Relaxed structures: LaFe3Si2

In LaFe3Si2, the spins of the Fe atoms were started parallel, alternating in sign from one plane of Fe to the next, or absent. Indices refer to the conventional cell of the ordered crystal (P6/mmm). The atoms, the lattice and the sizes of the moments relaxed in each state.

LaFe3Si2 (P6/mmm), spins alternating (0001) planes, relaxed in PBE (VASP):
{"group": "P6/mmm", "cell": {"a": 5.304, "c": 3.702}, "sites": [["Fe", "3g", 0, 0.5, 0.5], ["La", "1a", 0, 0, 0], ["Si", "2c", "1/3", "2/3", 0]]}

LaFe3Si2 (P6/mmm), no spin, relaxed in PBE (VASP) (doubtful):
{"group": "P6/mmm", "cell": {"a": 5.346, "c": 3.55}, "sites": [["Fe", "3g", 0, 0.5, 0.5], ["La", "1a", 0, 0, 0], ["Si", "2c", "1/3", "2/3", 0]]}
